Crystal record: LiSrTlCl6 (P312)

LiSrTlCl6 was built from CsPbTlCl6 (P312) by replacing Pb by Sr, then replacing Cs by Li.

The geometry is from r2SCAN (our DFT code, 500 eV cutoff) under symmetry constraints. Single-point runs followed with the hybrid HSE06 (VASP). Values from PBEsol (our DFT code) follow a separate relaxation.

Computing times, on virtual CPUs of a shared Intel Xeon server
Method | k-points | One run
r2SCAN (our DFT code) | 4×4×4 | 47 s on 1 CPU
PBEsol (our DFT code) | 4×4×4 | 29 s on 1 CPU
r2SCAN+D4 (our DFT code) | 4×4×4 | 44 s on 1 CPU
mTASK (VASP) | 4×4×4 | not given
HSE06 (VASP) | 2×2×2 | not given
HISS (our DFT code) | 2×2×2 | 49 s on 1 CPU
HSE06+BSE (VASP) | 4×4×3 | not given
One run is the wall time to compute the 9-atom cell from scratch, at fixed geometry with those k-points, plus any analysis of its bands, orbitals and charges, which differs between methods. The time of a method with +BSE in its name includes its semilocal bands and screening, but not the run whose gap it borrows.

A machine-learned potential finds that this structure, once disturbed, distorts and gains at least 34 meV per atom. Spin-orbit coupling is left out of the properties listed below, though the crystal holds Tl.

The crystal is trigonal (P312). Its primitive cell in extended XYZ format, in Å:
9
Lattice="0 -5.9513 3.436 0 5.9513 3.436 -5.9592 0 0" pbc="T T T"
Cl -1.475 1.885 1.285
Cl -1.475 0.171 4.597
Cl -1.475 3.896 4.426
Cl -4.484 1.885 5.587
Cl -4.484 0.171 2.275
Cl -4.484 3.896 2.446
Li 0 0 0
Tl -2.98 1.984 3.436
Sr -2.98 -1.984 3.436

Band gap (eV): r2SCAN gives 2.29, HSE06 gives 3.15, PBEsol gives 1.88
Formation energy (eV/atom): r2SCAN gives −1.734, PBEsol gives −1.537
Volume per atom (Å³): r2SCAN gives 27.08, PBEsol gives 26.33
Bulk modulus (GPa): PBEsol gives 20
Harmonic-mean electron mass (m_e): r2SCAN gives 0.644, PBEsol gives 0.558
Harmonic-mean hole mass (m_e): r2SCAN gives 1.50, PBEsol gives 1.32

In r2SCAN the gap is direct; the valence edge is mainly Cl p; the conduction edge is mainly Cl p and Tl s. mTASK in the program VASP disagrees on the harmonic-mean hole mass, giving 1.94 m_e. Excitons were added by the Bethe-Salpeter equation (HSE06+BSE, in VASP), on r2SCAN bands moved rigidly to the gap of HSE06. In tests, such excitons' binding energies lay 10 to 90% above those of published calculations. The ions are held still. In a polar crystal their screening weakens the real binding, at times severalfold if it is well under 1 eV. HSE06's gap is often 1 to 3 eV too narrow in a wide-gap crystal, and about 1 eV in a thin film, which puts the excitons too low by as much, and an index up to 15% too high. In HSE06+BSE, the lowest direct exciton's binding energy is 1.22 eV and the lowest bright exciton's energy is 1.96 eV. The binding energy counts from the smallest direct gap, and that exciton is dark or weak.

At 0 K, r2SCAN finds a vibration that is very soft or unstable.